Relaxed structures: DyWB4

Films of DyWB4 with (010) faces were cut to different thicknesses. Each has the bulk's composition, and bare surfaces. The in-plane lattice was held at the bulk's, and all atoms relaxed.

DyWB4 (Pbam), spin-polarized, relaxed in PBEsol:
{"group": "Pbam", "cell": {"a": 5.983, "b": 11.587, "c": 3.563}, "sites": [["B", "4h", 0.0227, 0.6939, 0.5], ["B", "4h", 0.1156, 0.5478, 0.5], ["B", "4h", 0.1324, 0.9671, 0.5], ["B", "4h", 0.2113, 0.8128, 0.5], ["Dy", "4g", 0.1285, 0.1499, 0], ["W", "4g", 0.1309, 0.4145, 0]]}

The (010) surface of DyWB4 (Pbam), 5.8 Å film, spin-polarized, relaxed in PBEsol:
12
Lattice="3.5625 0 0 0 5.983 0 0 0 17.4926" pbc="T T F"
B 1.781 3.03 6.637
B 1.781 4.72 6.697
Dy 0 0.733 7.016
W 0 3.773 7.662
B 1.781 2.261 8.148
B 1.781 5.199 8.428
B 1.781 0.784 9.064
B 1.781 3.722 9.344
W 0 2.21 9.83
Dy 0 5.25 10.477
B 1.781 1.263 10.796
B 1.781 2.953 10.855

The (010) surface of DyWB4 (Pbam), 11.6 Å film, spin-polarized, relaxed in PBEsol:
24
Lattice="3.5625 0 0 0 5.983 0 0 0 23.2864" pbc="T T F"
B 1.781 2.985 6.623
B 1.781 4.677 6.709
Dy 0 0.74 7.014
W 0 3.77 7.653
B 1.781 2.259 8.193
B 1.781 5.194 8.416
B 1.781 0.784 9.124
B 1.781 3.676 9.331
W 0 2.218 9.724
Dy 0 5.207 10.483
B 1.781 1.262 10.914
B 1.781 3.125 10.999
B 1.781 0.133 12.288
B 1.781 4.254 12.372
Dy 0 2.216 12.804
W 0 5.21 13.562
B 1.781 0.685 13.955
B 1.781 3.775 14.162
B 1.781 2.202 14.871
B 1.781 5.25 15.093
W 0 0.779 15.633
Dy 0 3.732 16.272
B 1.781 1.686 16.578
B 1.781 5.977 16.663
